Computed properties of MgFePt2 (Pmmm)

The starting structure is a calculated one from the Alexandria database (agm003178337).

Method
We optimised the atoms and lattice with plane-wave PBEsol in VASP, keeping the symmetry. For comparison we relaxed it with the machine-learned potential PET-OMat-S.

Computing times, on virtual CPUs of a shared AMD EPYC server
Method | k-points | One run
PBEsol (VASP) | 14×11×7 | not given
OFR2 (VASP) | 14×11×7 | not given
TPSS (Quantum ESPRESSO) | 14×11×7 | 5 min on 16 CPUs
MS-PBEl (VASP) | 14×11×7 | not given
PET-OMat-S | n/a | under 1 s on 1 CPU
PBEsol+DMFT (w2dynamics) | 12×10×6 | not given
One run is the wall time to compute the 4-atom cell from scratch, at fixed geometry with those k-points, plus any analysis of its bands, orbitals and charges, which differs between methods. DMFT's k-points and times are for primitive cells, which can have fewer atoms, and one run covers its bands and all the iterations of its loop.

The anisotropy is the energy with the spins across an axis, as a mean over such directions, less that with them along it. Here that axis is the orthorhombic axis of 5.70 Å. It is the spin-orbit part alone, with no dipolar or shape energy, for a perfectly ordered crystal at 0 K, from the magnetic force theorem on a finer k-mesh than the one listed (in the first method, 23×18×11). In tests on 17 metals, PBEsol gave the measured sign for 16, but came within a factor of two for only 10. Bulk MgFePt2 was computed with parallel spins. At its relaxed geometry under PBEsol, the lower of two antiparallel starts ends within 15 meV per magnetic atom, so the true order is left open.

Properties
Property | PBEsol | PET-OMat-S
Formation energy (eV/atom) | −0.451 | −0.497
Spin moment per atom (μB) | 0.89 | n/a
Volume per atom (Å³) | 14.41 | 14.98
Magnetocrystalline anisotropy (positive for an easy axis), in meV/atom | 0.226 | n/a

It has no band gap in PBEsol, and the states at the Fermi level are mainly Fe d and Pt d. With levels on about a quarter more k-points along each axis than its usual fine mesh, PBEsol gives a magnetocrystalline anisotropy (positive for an easy axis) of 0.258 meV/atom. The force field EAM has no result, as it relaxes the crystal to another structure. Dynamical mean-field theory (PBEsol+DMFT in w2dynamics; U = 6.6 eV and J = 0.82 eV on Fe d) describes the paramagnet at 600 K. Such results depend on U and J. The paramagnet is a bad metal, in which d electrons of Fe scatter too strongly to form quasiparticles, so it has no mass enhancement. It has unscreened d moments of up to 2.8 μB.

Stability
At 0 K, PET-OMat-S finds no imaginary vibration in a supercell of 64 atoms.

Structure
The crystal is orthorhombic (Pmmm). Its primitive cell in POSCAR format:
MgFePt2
1.0
2.8047 0 0
0 3.6085 0
0 0 5.6971
Mg Fe Pt
1 1 2
Direct
0 0 0
0 0 0.5
0.5 0.5 0.26
0.5 0.5 0.74